MgCu3S2Te2 (C2)

This crystal was derived from Be2STe (I-42d) by replacing Be by Cu, then replacing 25% of the Cu by Mg in an ordered pattern.

Structure relaxed by PBEsol in our DFT code. Also run on that structure: the hybrid HSE06 (our DFT code). Relaxed separately: the machine-learned potential SevenNet-0.

Computing times, on virtual CPUs of a shared AMD EPYC server
Method | k-points | One run
PBEsol (our DFT code) | 9×9×9 | 3.3 min on 1 CPU
r2SCAN (VASP) | 9×9×9 | not given
TM (VASP) | 9×9×9 | not given
HSE06 (our DFT code) | 9×9×9 | 2.1 min on 16 CPUs
SevenNet-0 | n/a | under 1 s on 1 CPU
One run is the wall time to compute the 8-atom cell from scratch, at fixed geometry with those k-points, plus any analysis of its bands, orbitals and charges, which differs between methods.

The cell's proportions changed by 31% as it relaxed. The formation energy's elemental references include the S8 molecule. HSE06 tends to make a metal's bands too wide and its moments too large, so a GGA is often nearer to measurement. The density of states is a broadened average over interpolated bands, and can be 20% or more from the value at the Fermi level itself.

data_MgCu3S2Te2
_symmetry_space_group_name_H-M 'C2'
_symmetry_Int_Tables_number 5
_cell_length_a 10.823
_cell_length_b 6.261
_cell_length_c 5.309
_cell_angle_alpha 90
_cell_angle_beta 109.24
_cell_angle_gamma 90
loop_
_atom_site_label
_atom_site_fract_x
_atom_site_fract_y
_atom_site_fract_z
Mg1 0 0.4256 0
Cu1 0.2454 0.8609 0.2005
Cu2 0 0.793 0.5
S1 0.3551 0.1507 0.1433
Te1 0.1182 0.1291 0.4095

Property | Method and value
Formation energy (eV/atom) | PBEsol gives −0.318, SevenNet-0 gives −0.362
Volume per atom (Å³) | PBEsol gives 21.23, SevenNet-0 gives 22.23
Bulk modulus (GPa) | SevenNet-0 gives 53
Density of states within 0.4 eV of E_F (states/eV per atom) | PBEsol gives 0.51, HSE06 gives 0.43

It has no band gap in PBEsol, and the states at the Fermi level are mainly Cu d and Te p. It has none in HSE06 either.

At 0 K, SevenNet-0 finds no imaginary vibration in a supercell of 64 atoms.